Relaxed structures: TeVO4

Films of TeVO4 with (001) faces were cut to different thicknesses. Each has the bulk's composition, and bare surfaces. The in-plane lattice was held at the bulk's, and all atoms relaxed.

TeVO4 (P21/c), spin-polarized, relaxed in r2SCAN:
{"group": "P2_1/c", "cell": {"a": 5.11, "b": 4.938, "c": 12.67, "beta": 106.08}, "sites": [["O", "4e", 0.0722, 0.5769, 0.7017], ["O", "4e", 0.1259, 0.5495, 0.9304], ["O", "4e", 0.2386, 0.049, 0.0142], ["O", "4e", 0.4451, 0.6127, 0.1593], ["Te", "4e", 0.3225, 0.6953, 0.8343], ["V", "4e", 0.1179, 0.7234, 0.567]]}

The (001) surface of TeVO4 (P21/c), 6.0 Å film, spin-polarized, relaxed in r2SCAN:
12
Lattice="5.1075 0 0 0 4.9412 0 0 0 17.8516" pbc="T T F"
O 4.077 1.941 6.65
O 1.849 0.455 6.993
Te 0.882 3.834 7.191
V 3.351 1.282 7.907
O 4.492 4.546 8.155
O 2.102 2.917 8.426
O 4.453 2.024 9.425
O 2.063 0.395 9.697
V 3.203 3.659 9.945
Te 0.565 1.108 10.66
O 4.705 4.486 10.859
O 2.478 3 11.201

The (001) surface of TeVO4 (P21/c), 6.0 Å film, spin-polarized, relaxed in PBEsol:
12
Lattice="5.011 0 0 0 4.8881 0 0 0 17.8516" pbc="T T F"
O 4.111 1.961 6.679
O 1.871 0.479 6.952
Te 0.862 3.803 7.164
V 3.314 1.287 7.902
O 4.41 4.541 8.186
O 2.095 2.862 8.409
O 4.335 2.026 9.443
O 2.02 0.347 9.666
V 3.117 3.601 9.949
Te 0.557 1.085 10.688
O 4.559 4.409 10.899
O 2.319 2.927 11.173

The (001) surface of TeVO4 (P21/c), 12.1 Å film, spin-polarized, relaxed in r2SCAN:
24
Lattice="5.1075 0 0 0 4.9412 0 0 0 23.8925" pbc="T T F"
O 3.992 1.932 6.518
O 1.809 0.43 6.974
Te 0.851 3.809 7.162
V 3.274 1.35 7.819
O 4.537 4.654 8.194
O 2.015 2.902 8.386
O 4.303 2.242 9.19
O 2.445 0.278 9.735
V 3.668 3.705 9.781
Te 1.085 0.979 10.876
O 5.017 4.379 10.926
O 2.825 2.987 11.368
O 1.899 0.517 12.524
O 4.814 1.909 12.967
Te 3.639 3.449 13.017
V 1.055 1.234 14.112
O 2.279 2.748 14.158
O 0.421 4.712 14.702
O 2.709 0.432 15.506
O 0.187 2.183 15.699
V 1.449 3.82 16.073
Te 3.873 1.339 16.731
O 2.914 2.9 16.919
O 0.732 4.403 17.375

The (001) surface of TeVO4 (P21/c), 12.1 Å film, spin-polarized, relaxed in PBEsol:
24
Lattice="5.011 0 0 0 4.8881 0 0 0 23.8925" pbc="T T F"
O 3.945 1.918 6.519
O 1.813 0.409 7
Te 0.849 3.72 7.232
V 3.264 1.333 7.849
O 4.44 4.636 8.233
O 2.065 2.84 8.466
O 4.351 2.24 9.149
O 2.383 0.29 9.731
V 3.564 3.66 9.79
Te 1.042 1.032 10.905
O 4.859 4.342 10.972
O 2.742 2.909 11.342
O 1.892 0.465 12.551
O 4.787 1.898 12.92
Te 3.592 3.476 12.987
V 1.07 1.216 14.103
O 2.251 2.734 14.162
O 0.284 4.684 14.744
O 2.569 0.396 15.427
O 0.194 2.192 15.66
V 1.37 3.777 16.044
Te 3.786 1.276 16.661
O 2.821 2.853 16.893
O 0.69 4.362 17.374

The (001) surface of TeVO4 (P21/c), 12.1 Å film, spin-polarized, relaxed in HSE06:
24
Lattice="5.1299 0 0 0 4.9531 0 0 0 23.8925" pbc="T T F"
O 3.984 1.928 6.526
O 1.812 0.418 6.968
Te 0.834 3.837 7.163
V 3.26 1.367 7.812
O 4.556 4.671 8.203
O 1.996 2.915 8.353
O 4.289 2.263 9.2
O 2.448 0.258 9.746
V 3.699 3.719 9.781
Te 1.096 0.956 10.879
O 5.039 4.395 10.919
O 2.855 2.991 11.37
O 1.889 0.515 12.523
O 4.836 1.919 12.974
Te 3.648 3.432 13.013
V 1.046 1.243 14.111
O 2.297 2.735 14.146
O 0.456 4.74 14.692
O 2.748 0.439 15.539
O 0.189 2.194 15.689
V 1.484 3.844 16.081
Te 3.911 1.361 16.73
O 2.933 2.894 16.924
O 0.76 4.405 17.367

The (001) surface of TeVO4 (P21/c), 18.1 Å film, spin-polarized, relaxed in r2SCAN:
36
Lattice="5.1075 0 0 0 4.9412 0 0 0 29.9334" pbc="T T F"
O 3.937 1.884 6.476
O 1.764 0.382 6.963
Te 0.818 3.755 7.15
V 3.243 1.302 7.789
O 4.49 4.605 8.157
O 1.991 2.857 8.376
O 4.289 2.198 9.142
O 2.415 0.23 9.73
V 3.634 3.649 9.746
Te 1.059 0.938 10.871
O 4.987 4.338 10.882
O 2.84 2.899 11.344
O 1.842 0.413 12.515
O 4.851 1.904 13.004
Te 3.689 3.427 12.963
V 1.084 1.109 14.145
O 2.349 2.71 14.14
O 0.284 4.698 14.77
O 2.61 0.243 15.163
O 0.544 2.232 15.793
V 1.809 3.833 15.789
O 3.149 3.037 16.929
Te 4.312 1.515 16.97
O 1.051 4.528 17.418
O 0.053 2.042 18.589
O 3.013 0.603 19.051
Te 1.834 4.004 19.062
V 4.367 1.292 20.187
O 0.478 4.711 20.204
O 3.712 2.743 20.792
O 0.902 2.084 21.558
O 3.511 0.336 21.777
V 4.758 3.639 22.145
Te 2.075 1.186 22.783
O 1.129 4.559 22.971
O 4.064 3.057 23.458

The (001) surface of TeVO4 (P21/c), 18.1 Å film, spin-polarized, relaxed in PBEsol:
36
Lattice="5.011 0 0 0 4.8881 0 0 0 29.9334" pbc="T T F"
O 3.706 1.972 6.419
O 1.728 0.387 7.137
Te 0.735 3.688 7.369
V 3.196 1.407 7.822
O 4.324 4.762 8.213
O 2.078 2.866 8.551
O 4.483 2.414 8.899
O 2.408 0.355 9.794
V 3.533 3.714 9.754
Te 1.036 1.069 10.941
O 4.877 4.359 10.93
O 2.827 2.843 11.312
O 1.871 0.428 12.548
Te 3.664 3.476 12.95
O 4.84 1.919 12.991
V 1.121 1.113 14.167
O 2.342 2.708 14.152
O 0.27 4.61 14.739
O 2.569 0.278 15.194
O 0.496 2.18 15.782
V 1.718 3.776 15.766
O 3.009 2.969 16.942
Te 4.186 1.412 16.984
O 0.967 4.46 17.385
O 0.011 2.045 18.622
O 2.972 0.529 19.003
Te 1.803 3.819 18.992
O 0.431 4.533 20.139
V 4.317 1.174 20.18
O 3.367 2.474 21.034
O 0.76 2.022 21.382
O 3.526 0.126 21.72
V 4.654 3.481 22.111
Te 2.104 1.201 22.565
O 1.111 4.501 22.796
O 4.143 2.916 23.515

The (001) surface of TeVO4 (P21/c), 18.1 Å film, spin-polarized, relaxed in HSE06:
36
Lattice="5.1299 0 0 0 4.9531 0 0 0 29.9334" pbc="T T F"
O 3.943 1.877 6.498
O 1.779 0.369 6.974
Te 0.816 3.781 7.169
V 3.244 1.315 7.796
O 4.52 4.618 8.181
O 1.989 2.87 8.362
O 4.288 2.215 9.167
O 2.424 0.209 9.756
V 3.666 3.658 9.759
Te 1.072 0.91 10.886
O 5.01 4.35 10.888
O 2.868 2.902 11.355
O 1.835 0.411 12.527
O 4.871 1.916 13.018
Te 3.698 3.411 12.969
O 2.363 2.707 14.145
V 1.073 1.111 14.153
O 0.292 4.725 14.766
O 2.614 0.228 15.167
O 0.543 2.246 15.788
V 1.833 3.843 15.78
O 3.165 3.037 16.916
Te 4.338 1.542 16.964
O 1.071 4.542 17.406
O 0.038 2.051 18.579
O 3.026 0.603 19.045
Te 1.834 4.043 19.047
V 4.37 1.295 20.175
O 0.482 4.744 20.178
O 3.748 2.738 20.766
O 0.917 2.083 21.571
O 3.516 0.335 21.753
V 4.791 3.638 22.137
Te 2.09 1.172 22.765
O 1.127 4.584 22.959
O 4.092 3.076 23.436
